Relaxed structures: PdZn7

One point defect at a time was put into PdZn7: Zn vacancy (next to 2 Pd and 10 Zn); Pd-on-Zn antisite (next to 2 Pd and 10 Zn); O interstitial. The perfect cell has 32 atoms. Its lattice was held, and the atoms relaxed.

PdZn7 (Fm-3m), relaxed in r2SCAN+rVV10:
{"group": "Fm-3m", "cell": {"a": 7.6}, "sites": [["Pd", "4a", 0, 0, 0], ["Zn", "4b", 0, 0, 0.5], ["Zn", "24d", 0, 0.25, 0.25]]}

A neutral Zn vacancy (next to 2 Pd and 10 Zn) in PdZn7 (Fm-3m), 32-atom cell, relaxed in r2SCAN:
{"group": "Cmmm", "cell": {"a": 10.799, "b": 10.799, "c": 7.636}, "sites": [["Pd", "4h", 0.2486, 0.5, 0.5], ["Pd", "4i", 0, 0.2452, 0], ["Zn", "2a", 0, 0, 0], ["Zn", "2c", 0, 0.5, 0.5], ["Zn", "2d", 0, 0, 0.5], ["Zn", "4e", 0.25, 0.25, 0], ["Zn", "4f", 0.25, 0.25, 0.5], ["Zn", "4g", 0.2444, 0.5, 0], ["Zn", "4j", 0, 0.2513, 0.5], ["Zn", "16r", 0.1217, 0.377, 0.2434], ["Zn", "16r", 0.1258, 0.1248, 0.2514]]}

A neutral Zn vacancy (next to 2 Pd and 10 Zn) in PdZn7 (Fm-3m), 32-atom cell, relaxed in PBEsol:
{"group": "Cmmm", "cell": {"a": 10.75, "b": 10.75, "c": 7.601}, "sites": [["Pd", "4h", 0.2485, 0.5, 0.5], ["Pd", "4i", 0, 0.2449, 0], ["Zn", "2a", 0, 0, 0], ["Zn", "2c", 0, 0.5, 0.5], ["Zn", "2d", 0, 0, 0.5], ["Zn", "4e", 0.25, 0.25, 0], ["Zn", "4f", 0.25, 0.25, 0.5], ["Zn", "4g", 0.2441, 0.5, 0], ["Zn", "4j", 0, 0.2514, 0.5], ["Zn", "16r", 0.1215, 0.3771, 0.2432], ["Zn", "16r", 0.1259, 0.1249, 0.2514]]}

A neutral Zn vacancy (next to 2 Pd and 10 Zn) in PdZn7 (Fm-3m), 32-atom cell, relaxed in r2SCAN+rVV10:
{"group": "Cmmm", "cell": {"a": 10.748, "b": 10.748, "c": 7.6}, "sites": [["Pd", "4h", 0.2486, 0.5, 0.5], ["Pd", "4i", 0, 0.2457, 0], ["Zn", "2a", 0, 0, 0], ["Zn", "2c", 0, 0.5, 0.5], ["Zn", "2d", 0, 0, 0.5], ["Zn", "4e", 0.25, 0.25, 0], ["Zn", "4f", 0.25, 0.25, 0.5], ["Zn", "4g", 0.2444, 0.5, 0], ["Zn", "4j", 0, 0.2514, 0.5], ["Zn", "16r", 0.1218, 0.377, 0.2435], ["Zn", "16r", 0.1258, 0.1249, 0.2513]]}

A neutral Pd-on-Zn antisite (next to 2 Pd and 10 Zn) in PdZn7 (Fm-3m), 32-atom cell, relaxed in r2SCAN:
{"group": "Cmmm", "cell": {"a": 10.799, "b": 10.799, "c": 7.636}, "sites": [["Pd", "2b", 0, 0.5, 0], ["Pd", "4h", 0.2478, 0.5, 0.5], ["Pd", "4i", 0, 0.2385, 0], ["Zn", "2a", 0, 0, 0], ["Zn", "2c", 0, 0.5, 0.5], ["Zn", "2d", 0, 0, 0.5], ["Zn", "4e", 0.25, 0.25, 0], ["Zn", "4f", 0.25, 0.25, 0.5], ["Zn", "4g", 0.2477, 0.5, 0], ["Zn", "4j", 0, 0.2503, 0.5], ["Zn", "16r", 0.1229, 0.3746, 0.2466], ["Zn", "16r", 0.126, 0.1239, 0.2529]]}

A neutral Pd-on-Zn antisite (next to 2 Pd and 10 Zn) in PdZn7 (Fm-3m), 32-atom cell, relaxed in PBEsol:
{"group": "Cmmm", "cell": {"a": 10.75, "b": 10.75, "c": 7.601}, "sites": [["Pd", "2b", 0, 0.5, 0], ["Pd", "4h", 0.2479, 0.5, 0.5], ["Pd", "4i", 0, 0.2388, 0], ["Zn", "2a", 0, 0, 0], ["Zn", "2c", 0, 0.5, 0.5], ["Zn", "2d", 0, 0, 0.5], ["Zn", "4e", 0.25, 0.25, 0], ["Zn", "4f", 0.25, 0.25, 0.5], ["Zn", "4g", 0.2476, 0.5, 0], ["Zn", "4j", 0, 0.2503, 0.5], ["Zn", "16r", 0.1229, 0.3746, 0.2467], ["Zn", "16r", 0.126, 0.1239, 0.2528]]}

A neutral Pd-on-Zn antisite (next to 2 Pd and 10 Zn) in PdZn7 (Fm-3m), 32-atom cell, relaxed in r2SCAN+rVV10:
{"group": "Cmmm", "cell": {"a": 10.748, "b": 10.748, "c": 7.6}, "sites": [["Pd", "2b", 0, 0.5, 0], ["Pd", "4h", 0.2478, 0.5, 0.5], ["Pd", "4i", 0, 0.2388, 0], ["Zn", "2a", 0, 0, 0], ["Zn", "2c", 0, 0.5, 0.5], ["Zn", "2d", 0, 0, 0.5], ["Zn", "4e", 0.25, 0.25, 0], ["Zn", "4f", 0.25, 0.25, 0.5], ["Zn", "4g", 0.248, 0.5, 0], ["Zn", "4j", 0, 0.2503, 0.5], ["Zn", "16r", 0.123, 0.3745, 0.2468], ["Zn", "16r", 0.1259, 0.1239, 0.2529]]}

A neutral O interstitial in PdZn7 (Fm-3m), 32-atom cell, relaxed in r2SCAN:
{"group": "P-43m", "cell": {"a": 7.636}, "sites": [["O", "1b", 0.5, 0.5, 0.5], ["Pd", "4e", 0.2487, 0.2487, 0.7513], ["Zn", "4e", 0.2445, 0.2445, 0.2445], ["Zn", "6f", 0, 0, 0.247], ["Zn", "6g", 0.2251, 0.5, 0.5], ["Zn", "12h", 0, 0.2444, 0.5]]}

A neutral O interstitial in PdZn7 (Fm-3m), 32-atom cell, relaxed in PBEsol:
{"group": "P-43m", "cell": {"a": 7.601}, "sites": [["O", "1b", 0.5, 0.5, 0.5], ["Pd", "4e", 0.2486, 0.2486, 0.7514], ["Zn", "4e", 0.2452, 0.2452, 0.2452], ["Zn", "6f", 0, 0, 0.247], ["Zn", "6g", 0.2247, 0.5, 0.5], ["Zn", "12h", 0, 0.2443, 0.5]]}

A neutral O interstitial in PdZn7 (Fm-3m), 32-atom cell, relaxed in r2SCAN+rVV10:
{"group": "P-43m", "cell": {"a": 7.6}, "sites": [["O", "1b", 0.5, 0.5, 0.5], ["Pd", "4e", 0.2488, 0.2488, 0.7512], ["Zn", "4e", 0.2447, 0.2447, 0.2447], ["Zn", "6f", 0, 0, 0.247], ["Zn", "6g", 0.2249, 0.5, 0.5], ["Zn", "12h", 0, 0.2443, 0.5]]}
